Relaxed structures: Sr2MgCu3As4

In Sr2MgCu3As4, one As atom in 16 (site 2 of 3) was replaced by Al, P or Ge. All runs used one cell of 40 atoms, in which the atoms and the lattice relaxed.

Sr2MgCu3As4 (P-4m2), relaxed in r2SCAN:
{"group": "P-4m2", "cell": {"a": 4.346, "c": 10.407}, "sites": [["As", "1c", 0.5, 0.5, 0.5], ["As", "1d", 0, 0, 0.5], ["As", "2g", 0, 0.5, 0.8565], ["Cu", "1b", 0.5, 0.5, 0], ["Cu", "2g", 0, 0.5, 0.6188], ["Mg", "1a", 0, 0, 0], ["Sr", "2g", 0, 0.5, 0.2633]]}

Sr2MgCu3As4 (P-4m2), relaxed in PBEsol:
{"group": "P-4m2", "cell": {"a": 4.302, "c": 10.338}, "sites": [["As", "1c", 0.5, 0.5, 0.5], ["As", "1d", 0, 0, 0.5], ["As", "2g", 0, 0.5, 0.8555], ["Cu", "1b", 0.5, 0.5, 0], ["Cu", "2g", 0, 0.5, 0.6202], ["Mg", "1a", 0, 0, 0], ["Sr", "2g", 0, 0.5, 0.2627]]}

Sr2MgCu3As4 (P-4m2), relaxed in r2SCAN+rVV10:
{"group": "P-4m2", "cell": {"a": 4.328, "c": 10.358}, "sites": [["As", "1c", 0.5, 0.5, 0.5], ["As", "1d", 0, 0, 0.5], ["As", "2g", 0, 0.5, 0.8564], ["Cu", "1b", 0.5, 0.5, 0], ["Cu", "2g", 0, 0.5, 0.6191], ["Mg", "1a", 0, 0, 0], ["Sr", "2g", 0, 0.5, 0.2632]]}

Sr2MgCu3As4 (P-4m2), relaxed in HSE06:
{"group": "P-4m2", "cell": {"a": 4.337, "c": 10.551}, "sites": [["As", "1c", 0.5, 0.5, 0.5], ["As", "1d", 0, 0, 0.5], ["As", "2g", 0, 0.5, 0.8569], ["Cu", "1b", 0.5, 0.5, 0], ["Cu", "2g", 0, 0.5, 0.6232], ["Mg", "1a", 0, 0, 0], ["Sr", "2g", 0, 0.5, 0.2627]]}

Sr2MgCu3As4 (P-4m2), relaxed in HSE12:
{"group": "P-4m2", "cell": {"a": 4.331, "c": 10.56}, "sites": [["As", "1c", 0.5, 0.5, 0.5], ["As", "1d", 0, 0, 0.5], ["As", "2g", 0, 0.5, 0.857], ["Cu", "1b", 0.5, 0.5, 0], ["Cu", "2g", 0, 0.5, 0.624], ["Mg", "1a", 0, 0, 0], ["Sr", "2g", 0, 0.5, 0.2628]]}

Al substituting for As (site 2 of 3) in Sr2MgCu3As4 (P-4m2), 1 in 16, relaxed in r2SCAN:
{"group": "I-4m2", "cell": {"a": 8.652, "c": 21.002}, "sites": [["Al", "2a", 0, 0, 0], ["As", "2b", 0, 0, 0.5], ["As", "4f", 0, 0.5, 0.0026], ["As", "8g", 0.2339, 0.2339, 0], ["As", "8i", 0, 0.2496, 0.18], ["As", "8i", 0, 0.2504, 0.6769], ["Cu", "8h", 0.2492, 0.2508, 0.25], ["Cu", "8i", 0, 0.2455, 0.0645], ["Cu", "8i", 0, 0.2517, 0.5559], ["Mg", "2c", 0, 0.5, 0.25], ["Mg", "2d", 0, 0.5, 0.75], ["Mg", "4e", 0, 0, 0.2514], ["Sr", "8i", 0, 0.2469, 0.3838], ["Sr", "8i", 0, 0.2542, 0.8783]]}

Al substituting for As (site 2 of 3) in Sr2MgCu3As4 (P-4m2), 1 in 16, relaxed in PBEsol:
{"group": "I-4m2", "cell": {"a": 8.565, "c": 20.852}, "sites": [["Al", "2a", 0, 0, 0], ["As", "2b", 0, 0, 0.5], ["As", "4f", 0, 0.5, 0.0022], ["As", "8g", 0.2378, 0.2378, 0], ["As", "8i", 0, 0.2496, 0.1793], ["As", "8i", 0, 0.2504, 0.6765], ["Cu", "8h", 0.2494, 0.2506, 0.25], ["Cu", "8i", 0, 0.2469, 0.0642], ["Cu", "8i", 0, 0.2515, 0.5576], ["Mg", "2c", 0, 0.5, 0.25], ["Mg", "2d", 0, 0.5, 0.75], ["Mg", "4e", 0, 0, 0.2513], ["Sr", "8i", 0, 0.2476, 0.3829], ["Sr", "8i", 0, 0.2531, 0.8787]]}

Al substituting for As (site 2 of 3) in Sr2MgCu3As4 (P-4m2), 1 in 16, relaxed in r2SCAN+rVV10:
{"group": "I-4m2", "cell": {"a": 8.614, "c": 20.906}, "sites": [["Al", "2a", 0, 0, 0], ["As", "2b", 0, 0, 0.5], ["As", "4f", 0, 0.5, 0.0025], ["As", "8g", 0.2349, 0.2349, 0], ["As", "8i", 0, 0.2496, 0.1799], ["As", "8i", 0, 0.2504, 0.6769], ["Cu", "8h", 0.2493, 0.2507, 0.25], ["Cu", "8i", 0, 0.2457, 0.0644], ["Cu", "8i", 0, 0.2517, 0.5564], ["Mg", "2c", 0, 0.5, 0.25], ["Mg", "2d", 0, 0.5, 0.75], ["Mg", "4e", 0, 0, 0.2514], ["Sr", "8i", 0, 0.2471, 0.3836], ["Sr", "8i", 0, 0.2539, 0.8784]]}

Al substituting for As (site 2 of 3) in Sr2MgCu3As4 (P-4m2), 1 in 16, relaxed in HSE06:
{"group": "I-4m2", "cell": {"a": 8.652, "c": 21.239}, "sites": [["Al", "2a", 0, 0, 0], ["As", "2b", 0, 0, 0.5], ["As", "4f", 0, 0.5, 0.0022], ["As", "8g", 0.2327, 0.2327, 0], ["As", "8i", 0, 0.2494, 0.1802], ["As", "8i", 0, 0.2504, 0.6769], ["Cu", "8h", 0.2493, 0.2507, 0.25], ["Cu", "8i", 0, 0.2466, 0.0661], ["Cu", "8i", 0, 0.251, 0.5575], ["Mg", "2c", 0, 0.5, 0.25], ["Mg", "2d", 0, 0.5, 0.75], ["Mg", "4e", 0, 0, 0.2515], ["Sr", "8i", 0, 0.2467, 0.3839], ["Sr", "8i", 0, 0.2547, 0.8779]]}

Al substituting for As (site 2 of 3) in Sr2MgCu3As4 (P-4m2), 1 in 16, relaxed in HSE12:
{"group": "I-4m2", "cell": {"a": 8.643, "c": 21.251}, "sites": [["Al", "2a", 0, 0, 0], ["As", "2b", 0, 0, 0.5], ["As", "4f", 0, 0.5, 0.0022], ["As", "8g", 0.2312, 0.2312, 0], ["As", "8i", 0, 0.2494, 0.1803], ["As", "8i", 0, 0.2504, 0.677], ["Cu", "8h", 0.2493, 0.2507, 0.25], ["Cu", "8i", 0, 0.2469, 0.0666], ["Cu", "8i", 0, 0.2508, 0.5576], ["Mg", "2c", 0, 0.5, 0.25], ["Mg", "2d", 0, 0.5, 0.75], ["Mg", "4e", 0, 0, 0.2515], ["Sr", "8i", 0, 0.2463, 0.3842], ["Sr", "8i", 0, 0.255, 0.8778]]}

P substituting for As (site 2 of 3) in Sr2MgCu3As4 (P-4m2), 1 in 16, relaxed in r2SCAN:
{"group": "I-4m2", "cell": {"a": 8.677, "c": 20.773}, "sites": [["As", "2b", 0, 0, 0.5], ["As", "4f", 0, 0.5, 0.0004], ["As", "8g", 0.2492, 0.2492, 0.5], ["As", "8i", 0, 0.2498, 0.1777], ["As", "8i", 0, 0.25, 0.6782], ["Cu", "8h", 0.2498, 0.2502, 0.25], ["Cu", "8i", 0, 0.2394, 0.0572], ["Cu", "8i", 0, 0.2501, 0.5596], ["Mg", "2c", 0, 0.5, 0.25], ["Mg", "2d", 0, 0.5, 0.75], ["Mg", "4e", 0, 0, 0.25], ["P", "2a", 0, 0, 0], ["Sr", "8i", 0, 0.2494, 0.8822], ["Sr", "8i", 0, 0.2515, 0.3818]]}

P substituting for As (site 2 of 3) in Sr2MgCu3As4 (P-4m2), 1 in 16, relaxed in PBEsol:
{"group": "I-4m2", "cell": {"a": 8.589, "c": 20.626}, "sites": [["As", "2b", 0, 0, 0.5], ["As", "4f", 0, 0.5, 0.0006], ["As", "8g", 0.2495, 0.2495, 0.5], ["As", "8i", 0, 0.2499, 0.1771], ["As", "8i", 0, 0.25, 0.6778], ["Cu", "8h", 0.2498, 0.2502, 0.25], ["Cu", "8i", 0, 0.2395, 0.0581], ["Cu", "8i", 0, 0.2502, 0.5602], ["Mg", "2c", 0, 0.5, 0.25], ["Mg", "2d", 0, 0.5, 0.75], ["Mg", "4e", 0, 0, 0.2499], ["P", "2a", 0, 0, 0], ["Sr", "8i", 0, 0.2494, 0.882], ["Sr", "8i", 0, 0.2513, 0.3816]]}

P substituting for As (site 2 of 3) in Sr2MgCu3As4 (P-4m2), 1 in 16, relaxed in r2SCAN+rVV10:
{"group": "I-4m2", "cell": {"a": 8.641, "c": 20.676}, "sites": [["As", "2b", 0, 0, 0.5], ["As", "4f", 0, 0.5, 0.0005], ["As", "8g", 0.2493, 0.2493, 0.5], ["As", "8i", 0, 0.2498, 0.1776], ["As", "8i", 0, 0.25, 0.6782], ["Cu", "8h", 0.2498, 0.2502, 0.25], ["Cu", "8i", 0, 0.2396, 0.0574], ["Cu", "8i", 0, 0.2501, 0.5597], ["Mg", "2c", 0, 0.5, 0.25], ["Mg", "2d", 0, 0.5, 0.75], ["Mg", "4e", 0, 0, 0.25], ["P", "2a", 0, 0, 0], ["Sr", "8i", 0, 0.2494, 0.8821], ["Sr", "8i", 0, 0.2514, 0.3817]]}

P substituting for As (site 2 of 3) in Sr2MgCu3As4 (P-4m2), 1 in 16, relaxed in HSE06:
{"group": "I-4m2", "cell": {"a": 8.658, "c": 21.054}, "sites": [["As", "2b", 0, 0, 0.5], ["As", "4f", 0, 0.5, 0.0004], ["As", "8g", 0.2493, 0.2493, 0.5], ["As", "8i", 0, 0.2498, 0.1778], ["As", "8i", 0, 0.2499, 0.6784], ["Cu", "8h", 0.2498, 0.2502, 0.25], ["Cu", "8i", 0, 0.2395, 0.0596], ["Cu", "8i", 0, 0.25, 0.5618], ["Mg", "2c", 0, 0.5, 0.25], ["Mg", "2d", 0, 0.5, 0.75], ["Mg", "4e", 0, 0, 0.25], ["P", "2a", 0, 0, 0], ["Sr", "8i", 0, 0.2495, 0.882], ["Sr", "8i", 0, 0.2516, 0.3816]]}

P substituting for As (site 2 of 3) in Sr2MgCu3As4 (P-4m2), 1 in 16, relaxed in HSE12:
{"group": "I-4m2", "cell": {"a": 8.645, "c": 21.077}, "sites": [["As", "2b", 0, 0, 0.5], ["As", "4f", 0, 0.5, 0.0004], ["As", "8g", 0.2493, 0.2493, 0.5], ["As", "8i", 0, 0.2498, 0.1778], ["As", "8i", 0, 0.2499, 0.6785], ["Cu", "8h", 0.2499, 0.2501, 0.25], ["Cu", "8i", 0, 0.2396, 0.0599], ["Cu", "8i", 0, 0.25, 0.5622], ["Mg", "2c", 0, 0.5, 0.25], ["Mg", "2d", 0, 0.5, 0.75], ["Mg", "4e", 0, 0, 0.25], ["P", "2a", 0, 0, 0], ["Sr", "8i", 0, 0.2496, 0.882], ["Sr", "8i", 0, 0.2516, 0.3815]]}

Ge substituting for As (site 2 of 3) in Sr2MgCu3As4 (P-4m2), 1 in 16, relaxed in r2SCAN:
{"group": "I-4m2", "cell": {"a": 8.664, "c": 20.924}, "sites": [["As", "2b", 0, 0, 0.5], ["As", "4f", 0, 0.5, 0.0013], ["As", "8g", 0.2455, 0.2455, 0], ["As", "8i", 0, 0.25, 0.1789], ["As", "8i", 0, 0.2502, 0.6778], ["Cu", "8h", 0.2497, 0.2503, 0.25], ["Cu", "8i", 0, 0.2478, 0.0612], ["Cu", "8i", 0, 0.2511, 0.5586], ["Ge", "2a", 0, 0, 0], ["Mg", "2c", 0, 0.5, 0.25], ["Mg", "2d", 0, 0.5, 0.75], ["Mg", "4e", 0, 0, 0.2504], ["Sr", "8i", 0, 0.2491, 0.3819], ["Sr", "8i", 0, 0.2505, 0.8807]]}

Ge substituting for As (site 2 of 3) in Sr2MgCu3As4 (P-4m2), 1 in 16, relaxed in PBEsol:
{"group": "I-4m2", "cell": {"a": 8.578, "c": 20.778}, "sites": [["As", "2b", 0, 0, 0.5], ["As", "4f", 0, 0.5, 0.0012], ["As", "8g", 0.2464, 0.2464, 0], ["As", "8i", 0, 0.25, 0.1784], ["As", "8i", 0, 0.2502, 0.6773], ["Cu", "8h", 0.2498, 0.2502, 0.25], ["Cu", "8i", 0, 0.2481, 0.0617], ["Cu", "8i", 0, 0.2512, 0.5596], ["Ge", "2a", 0, 0, 0], ["Mg", "2c", 0, 0.5, 0.25], ["Mg", "2d", 0, 0.5, 0.75], ["Mg", "4e", 0, 0, 0.2504], ["Sr", "8i", 0, 0.2493, 0.3816], ["Sr", "8i", 0, 0.2501, 0.8806]]}

Ge substituting for As (site 2 of 3) in Sr2MgCu3As4 (P-4m2), 1 in 16, relaxed in r2SCAN+rVV10:
{"group": "I-4m2", "cell": {"a": 8.626, "c": 20.824}, "sites": [["As", "2b", 0, 0, 0.5], ["As", "4f", 0, 0.5, 0.0013], ["As", "8g", 0.2457, 0.2457, 0], ["As", "8i", 0, 0.25, 0.1788], ["As", "8i", 0, 0.2502, 0.6777], ["Cu", "8h", 0.2498, 0.2502, 0.25], ["Cu", "8i", 0, 0.2478, 0.0613], ["Cu", "8i", 0, 0.2512, 0.5588], ["Ge", "2a", 0, 0, 0], ["Mg", "2c", 0, 0.5, 0.25], ["Mg", "2d", 0, 0.5, 0.75], ["Mg", "4e", 0, 0, 0.2504], ["Sr", "8i", 0, 0.2491, 0.3818], ["Sr", "8i", 0, 0.2504, 0.8806]]}

Ge substituting for As (site 2 of 3) in Sr2MgCu3As4 (P-4m2), 1 in 16, relaxed in HSE06:
{"group": "I-4m2", "cell": {"a": 8.648, "c": 21.199}, "sites": [["As", "2b", 0, 0, 0.5], ["As", "4f", 0, 0.5, 0.0012], ["As", "8g", 0.2459, 0.2459, 0], ["As", "8i", 0, 0.2501, 0.179], ["As", "8i", 0, 0.2502, 0.6779], ["Cu", "8h", 0.2498, 0.2502, 0.25], ["Cu", "8i", 0, 0.248, 0.063], ["Cu", "8i", 0, 0.2512, 0.5607], ["Ge", "2a", 0, 0, 0], ["Mg", "2c", 0, 0.5, 0.25], ["Mg", "2d", 0, 0.5, 0.75], ["Mg", "4e", 0, 0, 0.2504], ["Sr", "8i", 0, 0.2492, 0.3815], ["Sr", "8i", 0, 0.2503, 0.8804]]}

Ge substituting for As (site 2 of 3) in Sr2MgCu3As4 (P-4m2), 1 in 16, relaxed in HSE12:
{"group": "I-4m2", "cell": {"a": 8.635, "c": 21.22}, "sites": [["As", "2b", 0, 0, 0.5], ["As", "4f", 0, 0.5, 0.0012], ["As", "8g", 0.2459, 0.2459, 0], ["As", "8i", 0, 0.2501, 0.179], ["As", "8i", 0, 0.2502, 0.6779], ["Cu", "8h", 0.2498, 0.2502, 0.25], ["Cu", "8i", 0, 0.248, 0.0633], ["Cu", "8i", 0, 0.2512, 0.5611], ["Ge", "2a", 0, 0, 0], ["Mg", "2c", 0, 0.5, 0.25], ["Mg", "2d", 0, 0.5, 0.75], ["Mg", "4e", 0, 0, 0.2504], ["Sr", "8i", 0, 0.2493, 0.3815], ["Sr", "8i", 0, 0.2502, 0.8805]]}
